Relaxed structures: AlAs

In AlAs, one Al atom in 24 was replaced by Ga, Ge or Cd. All runs used one cell of 48 atoms, in which the atoms and the lattice relaxed.

AlAs (P63/mmc), relaxed in r2SCAN+rVV10:
{"group": "P6_3/mmc", "cell": {"a": 3.751, "c": 5.892}, "sites": [["Al", "2a", 0, 0, 0], ["As", "2c", "1/3", "2/3", 0.25]]}

Ga substituting for Al in AlAs (P63/mmc), 1 in 24, relaxed in r2SCAN:
{"group": "R-3", "cell": {"a": 13.033, "c": 17.737}, "sites": [["Al", "3b", 0, 0, 0.5], ["Al", "6c", 0, 0, 0.1665], ["Al", "6c", 0, 0, 0.333], ["Al", "9d", 0, 0.5, 0.5], ["Al", "9e", 0, 0.5, 0], ["Al", "18f", 0.0003, 0.5, 0.6667], ["Al", "18f", 0.001, 0.501, 0.1663], ["As", "18f", 0.0001, 0.167, 0.2506], ["As", "18f", 0.0001, 0.3337, 0.7499], ["As", "18f", 0.0002, 0.1666, 0.5834], ["As", "18f", 0.0004, 0.8324, 0.0849], ["Ga", "3a", 0, 0, 0]]}

Ga substituting for Al in AlAs (P63/mmc), 1 in 24, relaxed in PBEsol:
{"group": "R-3", "cell": {"a": 12.978, "c": 17.807}, "sites": [["Al", "3b", 0, 0, 0.5], ["Al", "6c", 0, 0, 0.1664], ["Al", "6c", 0, 0, 0.333], ["Al", "9d", 0, 0.5, 0.5], ["Al", "9e", 0, 0.5, 0], ["Al", "18f", 0.0006, 0.5001, 0.6666], ["Al", "18f", 0.0011, 0.5011, 0.1662], ["As", "18f", 0, 0.167, 0.2505], ["As", "18f", 0.0001, 0.3336, 0.7499], ["As", "18f", 0.0004, 0.1666, 0.5835], ["As", "18f", 0.0005, 0.8325, 0.0849], ["Ga", "3a", 0, 0, 0]]}

Ga substituting for Al in AlAs (P63/mmc), 1 in 24, relaxed in r2SCAN+rVV10:
{"group": "R-3", "cell": {"a": 13.001, "c": 17.698}, "sites": [["Al", "3b", 0, 0, 0.5], ["Al", "6c", 0, 0, 0.1665], ["Al", "6c", 0, 0, 0.3331], ["Al", "9d", 0, 0.5, 0.5], ["Al", "9e", 0, 0.5, 0], ["Al", "18f", 0.0003, 0.5001, 0.6667], ["Al", "18f", 0.0009, 0.5009, 0.1662], ["As", "18f", 0, 0.1669, 0.2506], ["As", "18f", 0.0001, 0.3337, 0.7499], ["As", "18f", 0.0003, 0.1667, 0.5834], ["As", "18f", 0.0003, 0.8325, 0.0848], ["Ga", "3a", 0, 0, 0]]}

Ga substituting for Al in AlAs (P63/mmc), 1 in 24, relaxed in HSE06:
{"group": "R-3", "cell": {"a": 13.007, "c": 17.734}, "sites": [["Al", "3b", 0, 0, 0.5], ["Al", "6c", 0, 0, 0.1665], ["Al", "6c", 0, 0, 0.3331], ["Al", "9d", 0, 0.5, 0.5], ["Al", "9e", 0, 0.5, 0], ["Al", "18f", 0.0002, 0.5, 0.6667], ["Al", "18f", 0.001, 0.5011, 0.1662], ["As", "18f", 0, 0.1669, 0.2506], ["As", "18f", 0.0001, 0.3337, 0.7499], ["As", "18f", 0.0003, 0.1667, 0.5833], ["As", "18f", 0.0004, 0.8324, 0.0848], ["Ga", "3a", 0, 0, 0]]}

Ge substituting for Al in AlAs (P63/mmc), 1 in 24, relaxed in r2SCAN:
{"group": "R-3", "cell": {"a": 13.028, "c": 17.798}, "sites": [["Al", "3b", 0, 0, 0.5], ["Al", "6c", 0, 0, 0.169], ["Al", "6c", 0, 0, 0.334], ["Al", "9d", 0, 0.5, 0.5], ["Al", "9e", 0, 0.5, 0], ["Al", "18f", 0.0008, 0.5005, 0.6669], ["Al", "18f", 0.0013, 0.5019, 0.1657], ["As", "18f", 0.0001, 0.6665, 0.2501], ["As", "18f", 0.0004, 0.8328, 0.7486], ["As", "18f", 0.0006, 0.8325, 0.0861], ["As", "18f", 0.0007, 0.167, 0.5832], ["Ge", "3a", 0, 0, 0]]}

Ge substituting for Al in AlAs (P63/mmc), 1 in 24, relaxed in PBEsol:
{"group": "R-3", "cell": {"a": 12.975, "c": 17.857}, "sites": [["Al", "3b", 0, 0, 0.5], ["Al", "6c", 0, 0, 0.1682], ["Al", "6c", 0, 0, 0.3335], ["Al", "9d", 0, 0.5, 0.5], ["Al", "9e", 0, 0.5, 0], ["Al", "18f", 0.0014, 0.5005, 0.6668], ["Al", "18f", 0.0015, 0.5018, 0.1657], ["As", "18f", 0.0001, 0.6665, 0.2501], ["As", "18f", 0.0002, 0.8327, 0.749], ["As", "18f", 0.0008, 0.8323, 0.0859], ["As", "18f", 0.0008, 0.1668, 0.5835], ["Ge", "3a", 0, 0, 0]]}

Ge substituting for Al in AlAs (P63/mmc), 1 in 24, relaxed in r2SCAN+rVV10:
{"group": "R-3", "cell": {"a": 12.991, "c": 17.765}, "sites": [["Al", "3b", 0, 0, 0.5], ["Al", "6c", 0, 0, 0.1689], ["Al", "6c", 0, 0, 0.334], ["Al", "9d", 0, 0.5, 0.5], ["Al", "9e", 0, 0.5, 0], ["Al", "18f", 0.0008, 0.5005, 0.6669], ["Al", "18f", 0.0012, 0.5019, 0.1657], ["As", "18f", 0.0001, 0.6665, 0.2501], ["As", "18f", 0.0004, 0.8328, 0.7487], ["As", "18f", 0.0006, 0.8326, 0.0859], ["As", "18f", 0.0007, 0.167, 0.5832], ["Ge", "3a", 0, 0, 0]]}

Ge substituting for Al in AlAs (P63/mmc), 1 in 24, relaxed in HSE06:
{"group": "R-3", "cell": {"a": 12.995, "c": 17.801}, "sites": [["Al", "3b", 0, 0, 0.5], ["Al", "6c", 0, 0, 0.1689], ["Al", "6c", 0, 0, 0.3339], ["Al", "9d", 0, 0.5, 0.5], ["Al", "9e", 0, 0.5, 0], ["Al", "18f", 0.0007, 0.5003, 0.6669], ["Al", "18f", 0.0014, 0.5022, 0.1657], ["As", "18f", 0.0001, 0.3332, 0.4167], ["As", "18f", 0.0004, 0.8328, 0.7486], ["As", "18f", 0.0006, 0.8328, 0.0858], ["As", "18f", 0.0008, 0.167, 0.5833], ["Ge", "3a", 0, 0, 0]]}

Cd substituting for Al in AlAs (P63/mmc), 1 in 24, relaxed in r2SCAN:
{"group": "R-3", "cell": {"a": 13.07, "c": 17.806}, "sites": [["Al", "3b", 0, 0, 0.5], ["Al", "6c", 0, 0, 0.166], ["Al", "6c", 0, 0, 0.3329], ["Al", "9d", 0, 0.5, 0.5], ["Al", "9e", 0, 0.5, 0], ["Al", "18f", 0.0008, 0.5002, 0.6664], ["Al", "18f", 0.003, 0.5016, 0.1651], ["As", "18f", 0.0005, 0.1669, 0.251], ["As", "18f", 0.0006, 0.1662, 0.5834], ["As", "18f", 0.001, 0.336, 0.7485], ["As", "18f", 0.0012, 0.8283, 0.0892], ["Cd", "3a", 0, 0, 0]]}

Cd substituting for Al in AlAs (P63/mmc), 1 in 24, relaxed in PBEsol:
{"group": "R-3", "cell": {"a": 13.006, "c": 17.861}, "sites": [["Al", "3b", 0, 0, 0.5], ["Al", "6c", 0, 0, 0.1654], ["Al", "6c", 0, 0, 0.3325], ["Al", "9d", 0, 0.5, 0.5], ["Al", "9e", 0, 0.5, 0], ["Al", "18f", 0.0009, 0.4999, 0.6663], ["Al", "18f", 0.0036, 0.5025, 0.1652], ["As", "18f", 0.0006, 0.1671, 0.2504], ["As", "18f", 0.0007, 0.3353, 0.7488], ["As", "18f", 0.0009, 0.166, 0.5839], ["As", "18f", 0.0016, 0.8283, 0.0885], ["Cd", "3a", 0, 0, 0]]}

Cd substituting for Al in AlAs (P63/mmc), 1 in 24, relaxed in r2SCAN+rVV10:
{"group": "R-3", "cell": {"a": 13.034, "c": 17.771}, "sites": [["Al", "3b", 0, 0, 0.5], ["Al", "6c", 0, 0, 0.1657], ["Al", "6c", 0, 0, 0.3325], ["Al", "9d", 0, 0.5, 0.5], ["Al", "9e", 0, 0.5, 0], ["Al", "18f", 0.0008, 0.5001, 0.6663], ["Al", "18f", 0.0033, 0.5018, 0.1652], ["As", "18f", 0.0006, 0.167, 0.2505], ["As", "18f", 0.0006, 0.166, 0.5837], ["As", "18f", 0.0008, 0.3358, 0.7486], ["As", "18f", 0.0013, 0.8282, 0.0889], ["Cd", "3a", 0, 0, 0]]}

Cd substituting for Al in AlAs (P63/mmc), 1 in 24, relaxed in HSE06:
{"group": "R-3", "cell": {"a": 13.043, "c": 17.801}, "sites": [["Al", "3b", 0, 0, 0.5], ["Al", "6c", 0, 0, 0.1656], ["Al", "6c", 0, 0, 0.3327], ["Al", "9d", 0, 0.5, 0.5], ["Al", "9e", 0, 0.5, 0], ["Al", "18f", 0.0008, 0.5001, 0.6663], ["Al", "18f", 0.0034, 0.5021, 0.1651], ["As", "18f", 0.0005, 0.1669, 0.2509], ["As", "18f", 0.0007, 0.1661, 0.5835], ["As", "18f", 0.001, 0.3359, 0.7483], ["As", "18f", 0.0015, 0.8283, 0.0895], ["Cd", "3a", 0, 0, 0]]}
